Relaxed structures: PdTe2

In PdTe2, one Pd atom in 9 was replaced by Nb, Ru or Ir. All runs used one cell of 27 atoms, in which the atoms and the lattice relaxed.

Nb substituting for Pd in PdTe2 (P-3m1), 1 in 9, relaxed in r2SCAN:
27
Lattice="-6.0013 3.4646 -5.5034 -6.0408 -3.4673 5.5457 -0.0174 6.964 5.5453" pbc="T T T"
Te -2.005 1.086 -1.458
Te -6.132 1.123 -1.399
Te -8.072 4.612 -1.32
Te -3.978 4.566 -1.284
Te -5.97 8.295 -1.251
Pd -6.035 3.441 0.037
Pd -1.921 3.337 0.087
Pd -4.018 6.913 0.082
Te -4.022 2.249 1.428
Te -8.037 2.277 1.416
Te -6.043 5.776 1.454
Te -11.973 2.365 1.897
Te -4.028 -2.224 3.684
Te -4.038 4.619 4.127
Te -6.071 1.142 4.164
Te -8.103 4.604 4.153
Nb -5.775 -3.001 5.542
Pd -4.114 -0.128 5.542
Pd -6.064 3.457 5.543
Pd -2 3.533 5.542
Pd -4.065 6.94 5.5
Pd -8.21 6.968 5.493
Te -1.892 5.942 6.833
Te -4.031 2.28 6.9
Te -6.118 5.801 6.866
Te -8.023 2.214 6.98
Te -10.12 5.771 7.037

Nb substituting for Pd in PdTe2 (P-3m1), 1 in 9, relaxed in PBEsol:
27
Lattice="-5.9388 3.4292 -5.3042 -5.9519 -3.4538 5.3028 0.0148 6.8834 5.3038" pbc="T T T"
Te -1.95 1.043 -1.493
Te -6.094 1.107 -1.431
Te -7.971 4.522 -1.318
Te -5.848 8.244 -1.26
Te -3.852 4.463 -1.237
Pd -5.95 3.385 0.043
Pd -1.807 3.229 0.085
Pd -3.938 6.828 0.085
Te -3.964 2.195 1.418
Te -5.968 5.722 1.425
Te -7.927 2.252 1.471
Te -11.798 2.342 1.858
Te -3.951 -2.189 3.436
Te -5.964 1.12 3.825
Te -7.996 4.524 3.877
Te -3.94 4.552 3.871
Pd -8.181 6.909 5.21
Pd -3.998 6.863 5.211
Nb -5.658 -2.948 5.301
Pd -4.065 -0.183 5.3
Pd -5.972 3.398 5.252
Pd -1.945 3.491 5.3
Te -6.091 5.754 6.532
Te -3.979 2.217 6.616
Te -1.817 5.917 6.555
Te -7.874 2.133 6.726
Te -10.001 5.689 6.791

Nb substituting for Pd in PdTe2 (P-3m1), 1 in 9, relaxed in HSE06:
27
Lattice="-5.9743 3.4486 -5.4282 -5.9965 -3.4623 5.4444 0.0008 6.9249 5.4454" pbc="T T T"
Te -1.976 1.059 -1.47
Te -6.123 1.1 -1.396
Te -3.938 4.533 -1.274
Te -8.014 4.584 -1.324
Te -5.903 8.281 -1.254
Pd -5.995 3.416 0.016
Pd -1.878 3.284 0.081
Pd -3.989 6.877 0.08
Te -3.986 2.23 1.381
Te -7.997 2.259 1.362
Te -6.011 5.749 1.414
Te -11.869 2.316 1.906
Te -4.033 -2.205 3.546
Te -3.989 4.582 4.042
Te -6.018 1.119 4.091
Te -8.049 4.577 4.075
Nb -5.715 -2.972 5.44
Pd -4.083 -0.144 5.44
Pd -6.017 3.429 5.439
Pd -1.963 3.527 5.441
Pd -8.19 6.929 5.374
Pd -4.021 6.896 5.378
Te -6.076 5.766 6.732
Te -1.848 5.941 6.707
Te -3.997 2.262 6.778
Te -7.958 2.159 6.852
Te -10.067 5.732 6.923

Ru substituting for Pd in PdTe2 (P-3m1), 1 in 9, relaxed in r2SCAN:
{"group": "R-3m", "cell": {"a": 12.167, "c": 15.703}, "sites": [["Pd", "6c", 0, 0, 0.3322], ["Pd", "18f", 0, 0.3318, 0], ["Ru", "3a", 0, 0, 0], ["Te", "18h", 0.1068, 0.2137, 0.9129], ["Te", "18h", 0.1085, 0.5543, 0.2478], ["Te", "18h", 0.1107, 0.5553, 0.9108]]}

Ru substituting for Pd in PdTe2 (P-3m1), 1 in 9, relaxed in PBEsol:
{"group": "R-3m", "cell": {"a": 12.072, "c": 15.246}, "sites": [["Pd", "6c", 0, 0, 0.3335], ["Pd", "18f", 0, 0.3319, 0], ["Ru", "3a", 0, 0, 0], ["Te", "18h", 0.1069, 0.2139, 0.9111], ["Te", "18h", 0.1083, 0.5541, 0.2453], ["Te", "18h", 0.111, 0.5555, 0.91]]}

Ru substituting for Pd in PdTe2 (P-3m1), 1 in 9, relaxed in HSE06:
{"group": "R-3m", "cell": {"a": 12.129, "c": 15.429}, "sites": [["Pd", "6c", 0, 0, 0.3324], ["Pd", "18f", 0, 0.3316, 0], ["Ru", "3a", 0, 0, 0], ["Te", "18h", 0.1068, 0.2137, 0.913], ["Te", "18h", 0.1081, 0.554, 0.2479], ["Te", "18h", 0.1106, 0.5553, 0.911]]}

Ir substituting for Pd in PdTe2 (P-3m1), 1 in 9, relaxed in r2SCAN:
{"group": "R-3m", "cell": {"a": 12.184, "c": 15.702}, "sites": [["Ir", "3a", 0, 0, 0], ["Pd", "6c", 0, 0, 0.333], ["Pd", "18f", 0, 0.3315, 0], ["Te", "18h", 0.1077, 0.2155, 0.9131], ["Te", "18h", 0.1091, 0.5545, 0.2471], ["Te", "18h", 0.1106, 0.5553, 0.912]]}

Ir substituting for Pd in PdTe2 (P-3m1), 1 in 9, relaxed in PBEsol:
{"group": "R-3m", "cell": {"a": 12.097, "c": 15.211}, "sites": [["Ir", "3a", 0, 0, 0], ["Pd", "6c", 0, 0, 0.3339], ["Pd", "18f", 0, 0.3319, 0], ["Te", "18h", 0.1081, 0.2163, 0.9112], ["Te", "18h", 0.109, 0.5545, 0.2446], ["Te", "18h", 0.1109, 0.5555, 0.9108]]}

Ir substituting for Pd in PdTe2 (P-3m1), 1 in 9, relaxed in r2SCAN+SOC:
{"group": "R-3m", "cell": {"a": 12.176, "c": 15.825}, "sites": [["Ir", "3a", 0, 0, 0], ["Pd", "6c", 0, 0, 0.3328], ["Pd", "18f", 0, 0.3316, 0], ["Te", "18h", 0.1078, 0.2156, 0.9134], ["Te", "18h", 0.1092, 0.5546, 0.2477], ["Te", "18h", 0.1106, 0.5553, 0.9123]]}

Ir substituting for Pd in PdTe2 (P-3m1), 1 in 9, relaxed in HSE06:
{"group": "R-3m", "cell": {"a": 12.149, "c": 15.435}, "sites": [["Ir", "3a", 0, 0, 0], ["Pd", "6c", 0, 0, 0.3333], ["Pd", "18f", 0, 0.3313, 0], ["Te", "18h", 0.1078, 0.2156, 0.913], ["Te", "18h", 0.1088, 0.5544, 0.2471], ["Te", "18h", 0.1106, 0.5553, 0.9124]]}
